Trigonal Zr2GaAl3 from first principles

Zr2GaAl3 was derived from Hf2GaAl3 (R-3m) by replacing Hf by Zr.

We optimised the atoms and lattice with plane-wave r2SCAN, keeping the symmetry. For comparison we relaxed it with PBEsol and the machine-learned potential PET-MAD-S 1.6.

Computing times, on virtual CPUs of a shared Intel Xeon server
Method | k-points | One run
r2SCAN | 9×9×9 | 2.1 min on 1 CPU
PBEsol | 9×9×9 | 96 s on 1 CPU
r2SCAN+SOC | 9×9×9 | 2.8 min on 1 CPU
HSE06 | 9×9×9 | 63 s on 8 CPUs
PET-MAD-S 1.6 | n/a | under 1 s on 1 CPU
One run is the wall time to compute the 6-atom cell from scratch, at fixed geometry with those k-points, plus any analysis of its bands, orbitals and charges, which differs between methods.

data_Zr2GaAl3
_symmetry_space_group_name_H-M 'R-3m'
_symmetry_Int_Tables_number 166
_cell_length_a 5.291
_cell_length_b 5.291
_cell_length_c 12.876
_cell_angle_alpha 90
_cell_angle_beta 90
_cell_angle_gamma 120
loop_
_atom_site_label
_atom_site_fract_x
_atom_site_fract_y
_atom_site_fract_z
Al1 0 0.5 0.5
Ga1 0 0 0
Zr1 0 0 0.3762

At 0 K, r2SCAN finds no imaginary vibration at the zone centre.

Property | r2SCAN | PBEsol | PET-MAD-S 1.6
Formation energy (eV/atom) | −0.618 | −0.569 | −0.609
Volume per atom (Å³) | 17.35 | 17.07 | 17.19
Bulk modulus (GPa) | n/a | 121 | 111
Shear modulus (GPa) | n/a | 96 | 94
Debye temperature from elasticity (K) | n/a | 537 | 532
Highest TO phonon at Γ (cm⁻¹) | 466 | 467 | 465

It has no band gap in r2SCAN.